Crystal record: GeHfO4 (P-421m)

This crystal was derived from GeSiO4 (P-421m; itself made from SiO2 by substitution) by replacing Si by Hf.

How was it computed?
We optimised the atoms and lattice with plane-wave PBEsol in VASP, keeping the symmetry. We then ran G0W0@PBE (VASP) on the result. For comparison we relaxed it with the machine-learned potential MACE-MPA-0 and r2SCAN (VASP).

Computing times, on virtual CPUs of a shared server
Method | k-points | One run
PBEsol (VASP) | 6×6×5 | not given
r2SCAN (VASP) | 6×6×5 | not given
PBE0@PBE (GPAW) | 4×4×3 | 4.3 min on 4 CPUs
G0W0@PBE (VASP) | 3×3×2 | not given
MACE-MPA-0 | n/a | under 1 s on 1 CPU
One run is the wall time to compute the 12-atom cell from scratch, at fixed geometry with those k-points, plus any analysis of its bands, orbitals and charges, which differs between methods.

The G0W0@PBE gap is rough, as its k-mesh is coarse.

Where are the atoms?
The crystal is tetragonal, P-421m (No. 113), with a = 4.614 Å, c = 6.130 Å. Its sites are O 4e (0.297, 0.203, 0.612), 4e (0.313, 0.187, 0.145); Hf 2c (0, 1/2, 0.131); Ge 2c (1/2, 0, 0.383). Hf has 6 O at 2.05 to 2.09 Å; Ge has 6 O at 1.90 to 1.94 Å.

What does the calculation predict?
Property | PBEsol | G0W0@PBE | MACE-MPA-0 | r2SCAN
Band gap (eV) | 2.51 | 4.31 | n/a | 3.21
Formation energy (eV/atom) | −2.632 | n/a | −2.674 | −2.791
Volume per atom (Å³) | 10.88 | n/a | 11.12 | 10.88
Mean static permittivity | 24.2 | n/a | n/a | n/a
Bulk modulus (GPa) | 223 | n/a | 187 | n/a
Harmonic-mean electron mass (m_e) | 0.424 | n/a | n/a | 0.484

In PBEsol the gap is direct; the valence edge is mainly O p; the conduction edge is mainly Ge s and O s.

What has been measured?
A sample of this composition has been made, with a cell that fits I41/a (quoted by Shwetha et al., 2014).

What is known of its stability?
At 0 K, PBEsol finds no imaginary vibration at the zone centre.